Relaxed structures: K2CdO2

In K2CdO2, one K atom in 16 was replaced by Ca, Sr or Cs. All runs used one cell of 40 atoms, in which the atoms and the lattice relaxed.

K2CdO2 (Pbcn), relaxed in r2SCAN:
{"group": "Pbcn", "cell": {"a": 9.968, "b": 6.173, "c": 6.198}, "sites": [["Cd", "4c", 0, 0.4614, 0.75], ["K", "8d", 0.1554, 0.1018, 0.391], ["O", "8d", 0.0991, 0.3002, 0.0207]]}

K2CdO2 (Pbcn), relaxed in PBEsol:
{"group": "Pbcn", "cell": {"a": 9.911, "b": 6.135, "c": 6.185}, "sites": [["Cd", "4c", 0, 0.4601, 0.75], ["K", "8d", 0.1556, 0.1027, 0.3904], ["O", "8d", 0.0989, 0.2993, 0.0211]]}

K2CdO2 (Pbcn), relaxed in r2SCAN+SOC:
{"group": "Pbcn", "cell": {"a": 9.97, "b": 6.171, "c": 6.197}, "sites": [["Cd", "4c", 0, 0.4612, 0.75], ["K", "8d", 0.1554, 0.1019, 0.3911], ["O", "8d", 0.0991, 0.3003, 0.0207]]}

Ca substituting for K in K2CdO2 (Pbcn), 1 in 16, relaxed in r2SCAN:
40
Lattice="-0.008 6.0948 6.1364 -0.0412 -6.2431 6.283 9.9169 0.0269 -0.0395" pbc="T T T"
K 8.287 0.662 0.654
Cd 4.914 0.299 1.515
K 1.432 0.578 2.417
O 6.003 -1.171 2.849
O 8.919 1.817 2.95
O 3.862 1.113 3.274
O 0.981 -1.935 3.384
K 6.503 -3.609 3.827
K 8.389 -0.647 3.781
K 6.529 2.413 3.789
Cd 5.064 -0.281 4.595
Cd 0.023 2.795 4.644
Cd 9.796 -3.358 4.7
K 3.284 -3.807 5.475
K 1.826 -0.657 5.504
K 3.438 2.438 5.487
O 5.951 1.189 6.041
O 8.992 4.313 6.023
O 8.363 -2.175 6.126
O 5.812 -4.677 6.249
O 4.048 4.921 6.169
O 4.304 -1.515 6.284
O 1.009 1.744 6.326
O 0.889 -4.342 6.419
K 8.392 0.515 6.83
K 6.561 3.641 6.822
Ca 6.286 -2.538 6.946
Cd 4.99 0.174 7.708
Cd 9.739 -2.902 7.774
Cd 0.001 3.229 7.753
K 3.435 3.661 8.544
K 3.279 -2.646 8.629
K 1.499 0.579 8.684
O 5.957 -1.456 9.012
O 8.875 1.778 9.088
O 0.885 -1.919 9.441
O 4.017 1.129 9.387
K 8.363 -0.709 9.959
Cd 4.971 -0.332 10.782
K 1.488 -0.739 11.756

Ca substituting for K in K2CdO2 (Pbcn), 1 in 16, relaxed in PBEsol:
40
Lattice="-0.0065 6.0624 6.1225 -0.0424 -6.2048 6.2638 9.8613 0.029 -0.0393" pbc="T T T"
K 8.246 0.671 0.651
Cd 4.892 0.305 1.508
K 1.431 0.587 2.418
O 5.96 -1.178 2.841
O 8.872 1.801 2.942
O 3.85 1.123 3.261
O 0.972 -1.911 3.374
K 6.471 -3.598 3.815
K 8.335 -0.647 3.768
K 6.493 2.396 3.773
Cd 5.03 -0.283 4.581
Cd 0.018 2.774 4.636
Cd 9.749 -3.34 4.688
K 3.276 -3.789 5.461
K 1.796 -0.667 5.5
K 3.417 2.418 5.467
O 5.916 1.191 6.019
O 8.941 4.297 6.009
O 8.322 -2.148 6.11
O 5.785 -4.637 6.23
O 4.031 4.889 6.155
O 4.269 -1.503 6.272
O 1.003 1.732 6.312
O 0.891 -4.314 6.406
K 8.34 0.525 6.818
K 6.521 3.632 6.801
Ca 6.252 -2.51 6.926
Cd 4.96 0.183 7.685
Cd 0.002 3.218 7.736
Cd 9.684 -2.874 7.755
K 3.412 3.65 8.519
K 3.257 -2.62 8.602
K 1.494 0.581 8.657
O 5.925 -1.446 8.984
O 8.834 1.766 9.068
O 0.879 -1.899 9.42
O 3.997 1.133 9.364
K 8.314 -0.704 9.935
Cd 4.934 -0.337 10.746
K 1.477 -0.738 11.729

Ca substituting for K in K2CdO2 (Pbcn), 1 in 16, relaxed in r2SCAN+SOC:
40
Lattice="-0.0081 6.0949 6.1361 -0.0414 -6.2434 6.2829 9.9177 0.0269 -0.0397" pbc="T T T"
K 8.287 0.663 0.653
Cd 4.914 0.299 1.515
K 1.432 0.577 2.418
O 6.003 -1.171 2.849
O 8.919 1.818 2.949
O 3.862 1.112 3.274
O 0.981 -1.935 3.383
K 6.503 -3.61 3.828
K 8.39 -0.648 3.78
K 6.529 2.412 3.788
Cd 5.064 -0.281 4.595
Cd 0.023 2.795 4.644
Cd 9.797 -3.358 4.699
K 3.285 -3.808 5.476
K 1.827 -0.658 5.505
K 3.438 2.438 5.486
O 5.952 1.188 6.04
O 8.992 4.312 6.022
O 8.364 -2.176 6.125
O 4.049 4.922 6.168
O 5.812 -4.674 6.253
O 4.303 -1.514 6.285
O 1.008 1.745 6.325
O 0.889 -4.341 6.418
K 8.394 0.515 6.829
K 6.561 3.639 6.821
Ca 6.286 -2.537 6.947
Cd 4.989 0.175 7.707
Cd 9.741 -2.903 7.773
Cd 0.001 3.229 7.753
K 3.436 3.661 8.544
K 3.279 -2.647 8.628
K 1.499 0.579 8.685
O 5.957 -1.455 9.011
O 8.876 1.779 9.087
O 0.886 -1.92 9.44
O 4.017 1.128 9.387
K 8.363 -0.71 9.958
Cd 4.97 -0.334 10.78
K 1.487 -0.739 11.756

Ca substituting for K in K2CdO2 (Pbcn), 1 in 16, relaxed in HSE06:
40
Lattice="0.0125 6.134 6.1398 -0.028 -6.2807 6.2838 9.9888 0.0331 -0.0122" pbc="T T T"
K 8.344 0.684 0.676
Cd 4.959 0.291 1.53
K 1.448 0.587 2.422
O 6.047 -1.174 2.872
O 9.016 1.833 3
O 3.885 1.096 3.285
O 0.973 -1.942 3.372
K 6.561 -3.647 3.839
K 8.45 -0.652 3.79
K 6.602 2.42 3.778
Cd 5.111 -0.261 4.606
Cd 9.881 -3.353 4.73
Cd 0.037 2.829 4.653
K 3.345 -3.839 5.509
K 1.859 -0.648 5.488
K 3.48 2.456 5.504
O 6.009 1.197 6.058
O 9.087 4.338 6.073
O 8.459 -2.184 6.182
O 4.093 4.973 6.174
O 5.872 -4.67 6.326
O 4.358 -1.503 6.289
O 1.03 1.768 6.319
O 0.912 -4.35 6.405
K 6.629 3.677 6.83
K 8.465 0.535 6.855
Ca 6.35 -2.527 6.955
Cd 5.046 0.172 7.717
Cd 9.834 -2.937 7.809
Cd 0.024 3.23 7.761
K 3.315 -2.673 8.638
K 3.479 3.7 8.579
K 1.538 0.577 8.686
O 6.023 -1.451 9.029
O 8.983 1.797 9.137
O 0.909 -1.941 9.433
O 4.076 1.125 9.398
K 8.453 -0.716 9.977
Cd 5.006 -0.35 10.775
K 1.52 -0.74 11.767

Sr substituting for K in K2CdO2 (Pbcn), 1 in 16, relaxed in r2SCAN:
40
Lattice="-0.0249 6.1373 6.1767 -0.0495 -6.2296 6.268 9.9571 0.0198 -0.0597" pbc="T T T"
K 8.391 0.62 0.624
Cd 4.964 0.277 1.511
K 1.492 0.616 2.452
O 5.983 -1.211 2.889
O 8.9 1.873 2.906
O 3.955 1.207 3.236
O 0.976 -1.9 3.342
K 6.509 -3.687 3.717
K 8.401 -0.625 3.737
K 6.531 2.456 3.859
Cd 9.849 -3.347 4.648
Cd 5.02 -0.256 4.602
Cd -0.009 2.817 4.647
K 3.29 -3.81 5.482
K 3.414 2.458 5.501
K 1.693 -0.694 5.575
O 8.973 4.307 6.011
O 5.886 -4.797 6.135
O 8.576 -2.041 6.08
O 5.938 1.195 6.072
O 4.036 4.943 6.227
O 4.212 -1.457 6.302
O 0.982 1.783 6.332
O 0.886 -4.349 6.398
K 8.412 0.6 6.812
Sr 6.378 -2.533 6.938
K 6.54 3.682 6.85
Cd 9.837 -2.887 7.746
Cd 4.929 0.214 7.73
Cd -0.013 3.281 7.766
K 3.41 3.689 8.582
K 3.3 -2.549 8.673
K 1.467 0.615 8.701
O 5.951 -1.361 9.084
O 8.905 1.822 9.088
O 3.965 1.159 9.417
O 0.89 -1.895 9.465
K 8.386 -0.669 9.957
Cd 4.97 -0.286 10.825
K 1.481 -0.711 11.782

Sr substituting for K in K2CdO2 (Pbcn), 1 in 16, relaxed in PBEsol:
40
Lattice="-0.019 6.1009 6.1577 -0.0453 -6.1945 6.2505 9.9031 0.0211 -0.0518" pbc="T T T"
K 8.346 0.628 0.63
Cd 4.938 0.284 1.509
K 1.487 0.619 2.446
O 5.949 -1.211 2.879
O 8.865 1.848 2.908
O 3.936 1.205 3.232
O 0.97 -1.882 3.335
K 6.482 -3.67 3.714
K 8.355 -0.631 3.734
K 6.502 2.428 3.84
Cd 9.804 -3.333 4.646
Cd 4.996 -0.262 4.591
Cd -0.006 2.794 4.637
K 3.281 -3.792 5.47
K 3.399 2.435 5.486
K 1.683 -0.696 5.556
O 8.934 4.292 6.002
O 5.857 -4.758 6.123
O 8.532 -2.024 6.073
O 5.912 1.193 6.052
O 4.021 4.909 6.212
O 4.189 -1.448 6.29
O 0.981 1.766 6.316
O 0.889 -4.327 6.385
K 8.368 0.602 6.805
K 6.509 3.672 6.828
Sr 6.344 -2.508 6.919
Cd 9.784 -2.865 7.735
Cd 4.912 0.219 7.71
Cd -0.008 3.266 7.745
K 3.284 -2.531 8.649
K 3.396 3.676 8.558
K 1.471 0.612 8.669
O 5.925 -1.362 9.059
O 8.87 1.802 9.072
O 0.889 -1.88 9.44
O 3.954 1.159 9.393
K 8.347 -0.673 9.937
Cd 4.946 -0.292 10.793
K 1.481 -0.715 11.749

Sr substituting for K in K2CdO2 (Pbcn), 1 in 16, relaxed in r2SCAN+SOC:
40
Lattice="-0.0244 6.1371 6.1769 -0.0496 -6.229 6.2678 9.9576 0.0203 -0.0593" pbc="T T T"
K 8.392 0.621 0.624
Cd 4.964 0.278 1.512
K 1.492 0.616 2.452
O 5.983 -1.21 2.89
O 8.901 1.874 2.906
O 3.955 1.207 3.237
O 0.976 -1.9 3.341
K 6.51 -3.687 3.718
K 8.402 -0.625 3.737
K 6.532 2.455 3.86
Cd 9.85 -3.347 4.648
Cd 5.019 -0.256 4.603
Cd -0.009 2.817 4.647
K 3.29 -3.809 5.483
K 3.414 2.459 5.501
K 1.693 -0.694 5.574
O 8.974 4.307 6.011
O 5.886 -4.796 6.136
O 8.576 -2.041 6.08
O 5.939 1.194 6.072
O 4.038 4.943 6.228
O 4.21 -1.454 6.304
O 0.982 1.784 6.331
O 0.886 -4.348 6.398
K 8.413 0.6 6.812
Sr 6.378 -2.532 6.938
K 6.541 3.682 6.851
Cd 9.837 -2.886 7.746
Cd 4.929 0.216 7.73
Cd -0.013 3.281 7.765
K 3.411 3.69 8.582
K 3.3 -2.548 8.673
K 1.47 0.614 8.699
O 5.951 -1.359 9.085
O 8.906 1.823 9.088
O 3.966 1.16 9.417
O 0.89 -1.895 9.464
K 8.387 -0.668 9.957
Cd 4.971 -0.286 10.825
K 1.482 -0.71 11.782

Sr substituting for K in K2CdO2 (Pbcn), 1 in 16, relaxed in HSE06:
40
Lattice="-0.0085 6.1613 6.1662 -0.0338 -6.2708 6.2739 10.0361 0.0205 -0.0336" pbc="T T T"
K 8.452 0.634 0.644
Cd 5.001 0.263 1.522
K 1.507 0.619 2.458
O 6.039 -1.208 2.905
O 9.01 1.867 2.957
O 3.983 1.187 3.243
O 0.975 -1.918 3.339
K 6.58 -3.714 3.718
K 8.473 -0.644 3.752
K 6.606 2.445 3.841
Cd 5.076 -0.246 4.61
Cd 9.938 -3.355 4.682
Cd 0.005 2.843 4.652
K 3.332 -3.843 5.511
K 3.459 2.462 5.518
K 1.738 -0.693 5.563
O 8.651 -2.084 6.134
O 6.003 1.19 6.085
O 9.078 4.321 6.054
O 5.94 -4.825 6.175
O 4.083 4.977 6.214
O 4.27 -1.459 6.301
O 1.003 1.794 6.318
O 0.904 -4.366 6.389
K 8.489 0.593 6.833
K 6.611 3.71 6.835
Sr 6.428 -2.543 6.933
Cd 4.998 0.194 7.737
Cd 9.926 -2.936 7.781
Cd 0.007 3.267 7.765
K 3.456 3.708 8.601
K 3.341 -2.576 8.696
K 1.509 0.603 8.699
O 6.022 -1.376 9.093
O 9.015 1.818 9.125
O 4.026 1.146 9.413
O 0.909 -1.928 9.452
K 8.479 -0.695 9.97
Cd 5.032 -0.285 10.827
K 1.522 -0.73 11.787

Cs substituting for K in K2CdO2 (Pbcn), 1 in 16, relaxed in r2SCAN:
40
Lattice="-0.0009 6.2322 6.2388 -0.0119 -6.1633 6.1705 10.0675 0.0089 -0.0103" pbc="T T T"
K 8.581 0.61 0.657
Cd 5.053 0.21 1.578
K 1.621 0.65 2.395
O 9.063 1.921 2.941
O 5.994 -1.266 3.048
O 0.976 -1.803 3.16
O 4.075 1.286 3.214
K 8.497 -0.6 3.735
K 6.606 2.504 3.845
Cd 0.041 -3.27 4.615
Cd 10.055 2.892 4.639
Cd 4.995 -0.182 4.674
K 1.55 -0.507 5.445
K 3.453 -3.694 5.533
K 3.443 2.519 5.544
O 6.089 -5.123 6.022
O 9.29 -1.695 6.035
O 6.006 1.278 6.122
O 9.024 4.339 6.066
O 1 -4.314 6.291
O 3.924 -1.115 6.341
O 0.989 1.935 6.341
O 3.968 4.995 6.426
Cs 6.682 -2.461 6.8
K 8.517 0.735 6.864
K 6.573 3.811 6.904
Cd 0.079 -2.81 7.725
Cd 10.059 3.395 7.748
Cd 4.96 0.302 7.781
K 3.462 -2.397 8.621
K 1.538 0.646 8.6
K 3.431 3.765 8.681
O 5.962 -1.16 9.219
O 9.077 1.932 9.206
O 1.015 -1.83 9.438
O 3.971 1.279 9.475
K 6.558 2.394 9.907
K 8.448 -0.573 9.98
Cd 4.937 -0.229 10.887
K 1.532 -0.582 11.72

Cs substituting for K in K2CdO2 (Pbcn), 1 in 16, relaxed in PBEsol:
40
Lattice="-0.0018 6.1905 6.2235 -0.0122 -6.1289 6.1621 9.9973 0.0084 -0.0112" pbc="T T T"
K 8.505 0.613 0.661
Cd 5.009 0.22 1.571
K 1.598 0.649 2.393
O 9 1.9 2.935
O 5.956 -1.256 3.026
O 0.971 -1.796 3.164
O 4.039 1.275 3.214
K 8.437 -0.602 3.736
K 6.555 2.474 3.829
Cd 0.033 -3.266 4.609
Cd 9.985 2.867 4.629
Cd 4.964 -0.198 4.661
K 1.541 -0.525 5.443
K 3.422 -3.681 5.514
K 3.421 2.489 5.53
O 6.029 -5.061 6.015
O 9.208 -1.695 6.02
O 5.967 1.268 6.098
O 8.969 4.323 6.051
O 0.985 -4.298 6.286
O 3.909 -1.124 6.33
O 0.978 1.909 6.329
O 3.952 4.952 6.401
Cs 6.628 -2.441 6.807
K 8.456 0.725 6.854
K 6.531 3.781 6.892
Cd 0.066 -2.793 7.712
Cd 9.989 3.376 7.731
Cd 4.938 0.303 7.762
K 3.434 -2.384 8.603
K 1.532 0.649 8.585
K 3.409 3.744 8.651
O 5.926 -1.166 9.195
O 9.012 1.908 9.178
O 0.999 -1.813 9.419
O 3.955 1.275 9.451
K 6.518 2.394 9.909
K 8.398 -0.581 9.959
Cd 4.915 -0.233 10.862
K 1.526 -0.589 11.695

Cs substituting for K in K2CdO2 (Pbcn), 1 in 16, relaxed in r2SCAN+SOC:
40
Lattice="-0.0002 6.2308 6.238 -0.0113 -6.1625 6.1702 10.0659 0.0089 -0.0091" pbc="T T T"
K 8.58 0.61 0.658
Cd 5.052 0.211 1.579
K 1.621 0.65 2.394
O 9.062 1.921 2.941
O 5.993 -1.266 3.048
O 0.975 -1.803 3.159
O 4.075 1.285 3.215
K 8.496 -0.6 3.736
K 6.606 2.503 3.845
Cd 0.042 -3.27 4.615
Cd 10.054 2.891 4.639
Cd 4.995 -0.182 4.675
K 1.551 -0.507 5.443
K 3.453 -3.694 5.534
K 3.443 2.519 5.545
O 6.089 -5.122 6.023
O 9.289 -1.695 6.036
O 6.005 1.277 6.122
O 9.023 4.337 6.066
O 1 -4.313 6.291
O 3.924 -1.114 6.341
O 0.99 1.935 6.34
O 3.968 4.995 6.426
Cs 6.681 -2.461 6.8
K 8.517 0.735 6.863
K 6.572 3.81 6.904
Cd 0.08 -2.809 7.724
Cd 10.058 3.394 7.748
Cd 4.96 0.302 7.781
K 3.462 -2.397 8.621
K 1.539 0.645 8.598
K 3.431 3.764 8.681
O 5.962 -1.16 9.218
O 9.077 1.932 9.205
O 1.015 -1.831 9.438
O 3.971 1.277 9.475
K 6.558 2.393 9.906
K 8.448 -0.573 9.98
Cd 4.937 -0.23 10.887
K 1.533 -0.582 11.719

Cs substituting for K in K2CdO2 (Pbcn), 1 in 16, relaxed in HSE06:
40
Lattice="-0.0049 6.2679 6.2316 -0.0116 -6.2035 6.1681 10.1277 0.0054 -0.0131" pbc="T T T"
K 8.62 0.618 0.648
Cd 5.076 0.196 1.571
K 1.624 0.65 2.407
O 6.031 -1.256 3.045
O 9.122 1.931 2.953
O 0.987 -1.837 3.154
O 4.095 1.278 3.2
K 8.548 -0.615 3.724
K 6.642 2.503 3.825
Cd 0.037 -3.285 4.615
Cd 10.115 2.927 4.634
Cd 5.024 -0.173 4.666
K 3.459 -3.723 5.528
K 1.551 -0.536 5.471
K 3.459 2.52 5.55
O 6.112 -5.139 6.034
O 9.329 -1.736 6.039
O 6.039 1.272 6.121
O 9.088 4.362 6.071
O 0.998 -4.337 6.282
O 3.957 -1.121 6.323
O 0.985 1.945 6.324
O 4.004 5.026 6.394
Cs 6.71 -2.472 6.791
K 8.564 0.732 6.845
K 6.616 3.832 6.88
Cd 0.066 -2.85 7.723
Cd 10.117 3.39 7.739
Cd 4.996 0.281 7.77
K 3.478 -2.416 8.625
K 1.551 0.655 8.607
K 3.452 3.791 8.67
O 5.996 -1.168 9.218
O 9.127 1.946 9.202
O 1.013 -1.849 9.417
O 4.007 1.281 9.448
K 6.599 2.422 9.891
K 8.497 -0.582 9.964
Cd 4.981 -0.206 10.874
K 1.548 -0.594 11.721
